V3Ru2Fe2 (R-3m)

The starting structure is a calculated one from the Alexandria database (agm005558015).

Method
We optimised the atoms and lattice with plane-wave r2SCAN in our DFT code, keeping the symmetry. We then ran r2SCAN-L (VASP) on the result. For comparison we relaxed it with PBEsol (our DFT code) and the machine-learned potential SevenNet-0.

Computing times, on virtual CPUs of a shared AMD EPYC server
Method | k-points | One run
r2SCAN (our DFT code) | 11×11×11 | 3.4 min on 4 CPUs
r2SCAN (VASP) | 11×11×11 | not given
PBEsol (our DFT code) | 11×11×11 | 69 s on 2 CPUs
r2SCAN-L (VASP) | 11×11×11 | not given
r2SCAN+rVV10 (our DFT code) | 11×11×11 | 2.6 min on 1 CPU
MVS (VASP) | 11×11×11 | not given
SevenNet-0 | n/a | under 1 s on 1 CPU
PBEsol+DMFT (w2dynamics) | 10×10×10 | not given
One run is the wall time to compute the 7-atom cell from scratch, at fixed geometry with those k-points, plus any analysis of its bands, orbitals and charges, which differs between methods. DMFT's k-points and times are for primitive cells, which can have fewer atoms, and one run covers its bands and all the iterations of its loop.

r2SCAN tends to overstate a metal's moments. r2SCAN-L is an orbital-free form of r2SCAN, which takes the density's Laplacian in place of the kinetic energy density. The density of states is a broadened average over interpolated bands, and can be 20% or more from the value at the Fermi level itself. The spins were started parallel, and another order may lie lower.

Structure
Trigonal, R-3m (No. 166, hexagonal axes), with a = 4.161 Å, c = 18.155 Å
V 3a (0, 0, 0), 6c (0, 0, 0.4306)
Fe 6c (0, 0, 0.1419)
Ru 6c (0, 0, 0.2867)

Stability
At 0 K, PBEsol finds no imaginary vibration at the zone centre.

Properties
Property | Method and value
Formation energy (eV/atom) | PBEsol gives −0.155, SevenNet-0 gives −0.257
Spin moment per atom (μB) | PBEsol gives 0.27, r2SCAN-L gives 0.55
Volume per atom (Å³) | PBEsol gives 12.33, SevenNet-0 gives 12.54
Bulk modulus (GPa) | PBEsol gives 208, SevenNet-0 gives 216
Density of states at E_F (states/eV per atom) | PBEsol gives 1.13, r2SCAN-L gives 0.99
Shear modulus (GPa) | PBEsol gives 89, SevenNet-0 gives 42
Debye temperature from elasticity (K) | PBEsol gives 455, SevenNet-0 gives 316
Highest phonon at Γ (cm⁻¹) | PBEsol gives 268, SevenNet-0 gives 308

The hybrid HSE06 in our DFT code has no result, as its electronic state failed the program's own checks. Dynamical mean-field theory (PBEsol+DMFT in w2dynamics; U = 6.6 eV and J = 0.82 eV on Fe d; U = 4.7 eV and J = 0.62 eV on Ru d; U = 4.9 eV and J = 0.64 eV on V d) describes the paramagnet at 600 K. Such results depend on U and J. The paramagnet is a metal whose quasiparticles are damped, so its mass enhancement is rough. It has a mass enhancement of 2.6 and unscreened d moments of up to 1.4 μB.